Orthorhombic CsRbLi4Sb2 from first principles

The starting structure is a calculated one from the Open Quantum Materials Database.

Method
Our DFT code relaxed the cell in HSE06, with our DFT code's soft PAW datasets, plane waves to 420 eV, Gaussian smearing of 0.02 eV. A copy was also relaxed with r2SCAN (our DFT code) and the machine-learned potential SevenNet-l3i5+D3(BJ).

Computing times, on virtual CPUs of a shared AMD EPYC server
Method | k-points | One run
HSE06 (our DFT code) | 5×3×4 | 71 s on 2 CPUs
HSE06 (VASP) | 3×2×3 | not given
r2SCAN (our DFT code) | 5×3×4 | 41 s on 1 CPU
mBJ (VASP) | 5×3×4 | not given
TASK (VASP) | 5×3×4 | not given
sX-LDA (VASP) | 3×2×2 | not given
SevenNet-l3i5+D3(BJ) | n/a | under 1 s on 1 CPU
One run is the wall time to compute the 8-atom cell from scratch, at fixed geometry with those k-points, plus any analysis of its bands, orbitals and charges, which differs between methods. Semilocal runs correct the energies, forces and stresses of HSE06 (VASP) for a coarse k-mesh, and a single run's time leaves them out.

Spin-orbit coupling is left out of the properties listed below, though the crystal holds Sb.

Structure
data_CsRbLi4Sb2
_symmetry_space_group_name_H-M 'Pmm2'
_symmetry_Int_Tables_number 25
_cell_length_a 4.787
_cell_length_b 7.459
_cell_length_c 6.895
_cell_angle_alpha 90
_cell_angle_beta 90
_cell_angle_gamma 90
loop_
_atom_site_label
_atom_site_fract_x
_atom_site_fract_y
_atom_site_fract_z
Li1 0 0.1873 0.5232
Li2 0.5 0.3138 0.6871
Rb1 0.5 0.5 0.2077
Sb1 0 0.5 0.7492
Sb2 0.5 0 0.4651
Cs1 0 0 0.0033

Stability
At 0 K, PBEsol in the program VASP finds no imaginary vibration at the zone centre.

Properties
Property | HSE06 | r2SCAN | SevenNet-l3i5+D3(BJ)
Band gap (eV) | 1.32 | 1.17 | n/a
Formation energy (eV/atom) | −0.653 | −0.700 | −0.554
Volume per atom (Å³) | 30.77 | 30.98 | 28.97
Bulk modulus (GPa) | n/a | n/a | 20
Harmonic-mean electron mass (m_e) | n/a | 0.270 | n/a
Shear modulus (GPa) | n/a | n/a | 11

In HSE06 the gap is direct; the valence edge is mainly Sb p. TASK in the program VASP disagrees on the band gap, giving 2.64 eV. mBJ in the program VASP disagrees on the band gap, giving 1.79 eV.